Monoclinic Cr4MnO10 from first principles

The starting structure is that of V4HgO10 (C2/m), with V replaced by Cr, and Hg replaced by Mn.

Method
VASP relaxed the atoms and the lattice in PBE+U, with PBE PAW potentials (O, Cr_pv, Mn_pv), a 520 eV cutoff, Gaussian smearing of 0.05 eV, U = 3.7 eV on Cr d, U = 3.9 eV on Mn d and 6×2×6 k-points along the computed cell's own vectors. r2SCAN was run once at that geometry, with no U, from the same starting spins. Its potential for Cr has the 3p shell in the core. The spins are collinear and spin–orbit coupling is left out, so no moment has an orbital part. An atom's moment is the part within a sphere round it, so the atoms' moments needn't add up to the cell's. In a test, such moments on V to Ni lay typically 0.2 to 0.4 μB from measured ordered moments. In a test, a search of spin orders like the one below ended with antiparallel spins for three in four known antiferromagnets, and with parallel ones for seven in eight ferromagnets.

Computing times, on virtual CPUs of a shared Intel Xeon server
Method | k-points | Work | Runs | Total CPU time
PBE+U (VASP) | 6×2×6 | 1 cell of 30 atoms, relaxed | 9 | 23 h
r2SCAN (VASP) | 6×2×6 | 1 cell of 30 atoms, fixed geometry | 1 | 4.4 h
A total includes any relaxation, mostly from another method's geometry, and further runs for band edges, spin states, other properties or references, whose cells and meshes can differ.

The atoms moved far, or the cell changed much in shape, as it relaxed. So its bonds may not be those of the starting structure. In a metal, r2SCAN tends to overstate moments. The PBE+U formation energy is against the pure elements, each relaxed by the same method but with no U on Cr or Mn. It includes the fitted corrections of Wang et al. (2021) that the Materials Project uses: −0.687 eV for each O, −1.999 eV for each Cr and −1.668 eV for each Mn. In a test on known compounds, such values lay typically 0.05 eV per atom from measured enthalpies, and over 0.18 in one case of ten. It doesn't show whether the crystal is stable against other compounds.

Results
Net spin moment of the 30-atom cell: PBE+U gives 22.00 μB, r2SCAN gives 22.00 μB
Formation energy: PBE+U gives −1.855 eV/atom
Volume: PBE+U gives 13.32 Å³ per atom

In PBE+U the state given has parallel spins, and no gap or one of under 0.1 eV. Its spins started with sizes of 4 μB on Cr and 5 μB on Mn. The crystal was first relaxed from a start with parallel spins, and two other patterns of signs were then tried at that geometry. The first state is the one given. The nearest other had antiparallel spins that don't cancel, with a net moment of 10.00 μB for this cell, and lay 38 meV per atom of Cr or Mn above it. An order that wasn't tried may lie lower. The relaxation kept the symmetry of the atoms and their starting spins. Any distortions of under 0.02 Å were then averaged out.

Structure
The crystal is monoclinic, C2/m (No. 12), with a = 19.984 Å, b = 3.728 Å, c = 10.880 Å, β = 99.6°. These and the sites are of the conventional cell, and the computed one has 30 atoms.

Element | Site | Position | Spin moment in PBE+U (μB) | Spin moment in r2SCAN (μB)
O | 4i | 0.1994, 0, 0.3177 | −0.08 | −0.05
O | 4i | 0.1899, 0, 0.6375 | −0.12 | −0.07
O | 4i | 0.3164, 0, 0.5074 | −0.03 | 0.00
O | 4i | 0.3846, 0, 0.2656 | −0.29 | −0.26
O | 4i | 0.4577, 0, 0.0749 | −0.10 | 0.01
O | 4i | 0.8509, 0, 0.0563 | −0.18 | −0.12
O | 4i | 0.6502, 0, 0.1024 | −0.07 | −0.02
O | 4i | 0.0823, 0, 0.4275 | −0.19 | −0.19
O | 4i | 0.2686, 0, 0.1470 | −0.14 | −0.12
O | 4i | 0.0702, 0, 0.1468 | −0.16 | −0.06
Cr | 4i | 0.1617, 0, 0.4623 | 1.28 | 1.20
Cr | 4i | 0.3608, 0, 0.1049 | 2.28 | 2.18
Cr | 4i | 0.2969, 0, 0.3206 | 2.37 | 2.35
Cr | 4i | 0.1693, 0, 0.1309 | 2.80 | 2.63
Mn | 4i | 0.5530, 0, 0.1030 | 3.52 | 3.29